Relaxed structures: TaCr2

Films of TaCr2 with (10-10) faces were cut to different thicknesses. Each has the bulk's composition, and bare surfaces. The in-plane lattice was held at the bulk's, and all atoms relaxed.

The (10-10) surface of TaCr2 (P63/mmc), 4.2 Å film, relaxed in PBEsol (doubtful):
12
Lattice="4.8387 0 0 0 7.9646 0 0 0 15.8481" pbc="T T F"
Ta 0 0.533 6.695
Ta 0 3.449 6.695
Cr 2.419 1.991 6.844
Cr 1.071 5.973 7.013
Cr 3.767 5.973 7.013
Cr 2.419 0 7.924
Cr 2.419 3.982 7.924
Cr 1.071 1.991 8.835
Cr 3.767 1.991 8.835
Cr 2.419 5.973 9.004
Ta 0 4.516 9.153
Ta 0 7.431 9.153

The (10-10) surface of TaCr2 (P63/mmc), 8.4 Å film, relaxed in PBEsol (doubtful):
24
Lattice="4.8387 0 0 0 7.9646 0 0 0 20.0386" pbc="T T F"
Cr 2.419 1.991 6.553
Ta 0 0.558 6.68
Ta 0 3.425 6.68
Cr 1.102 5.973 7.245
Cr 3.737 5.973 7.245
Cr 2.419 0.06 7.809
Cr 2.419 3.922 7.809
Cr 1.175 1.991 8.72
Cr 3.664 1.991 8.72
Ta 0 4.465 9.341
Cr 2.419 5.973 9.286
Ta 0 7.482 9.341
Ta 2.419 0.483 10.698
Ta 2.419 3.499 10.698
Cr 0 1.991 10.753
Cr 1.245 5.973 11.319
Cr 3.594 5.973 11.319
Cr 0 4.042 12.23
Cr 0 7.904 12.23
Cr 1.318 1.991 12.794
Cr 3.521 1.991 12.794
Ta 2.419 4.54 13.359
Ta 2.419 7.407 13.359
Cr 0 5.973 13.485

The (10-10) surface of TaCr2 (P63/mmc), 12.6 Å film, relaxed in PBEsol (doubtful):
36
Lattice="4.8387 0 0 0 7.9646 0 0 0 24.2291" pbc="T T F"
Cr 2.419 1.991 6.551
Ta 0 0.548 6.675
Ta 0 3.435 6.675
Cr 1.11 5.973 7.225
Cr 3.729 5.973 7.225
Cr 2.419 0.028 7.809
Cr 2.419 3.954 7.809
Cr 1.184 1.991 8.692
Cr 3.655 1.991 8.692
Ta 0 4.468 9.337
Cr 2.419 5.973 9.328
Ta 0 7.479 9.337
Ta 2.419 0.475 10.709
Cr 0 1.991 10.714
Ta 2.419 3.507 10.709
Cr 1.239 5.973 11.39
Cr 3.6 5.973 11.39
Cr 0 0 12.115
Cr 0 3.982 12.115
Cr 1.239 1.991 12.839
Cr 3.6 1.991 12.839
Ta 2.419 4.458 13.52
Cr 0 5.973 13.515
Ta 2.419 7.489 13.52
Ta 0 0.486 14.892
Cr 2.419 1.991 14.901
Ta 0 3.496 14.892
Cr 1.184 5.973 15.537
Cr 3.655 5.973 15.537
Cr 2.419 4.01 16.42
Cr 2.419 7.936 16.42
Cr 1.11 1.991 17.004
Cr 3.729 1.991 17.004
Ta 0 4.53 17.555
Ta 0 7.417 17.555
Cr 2.419 5.973 17.678
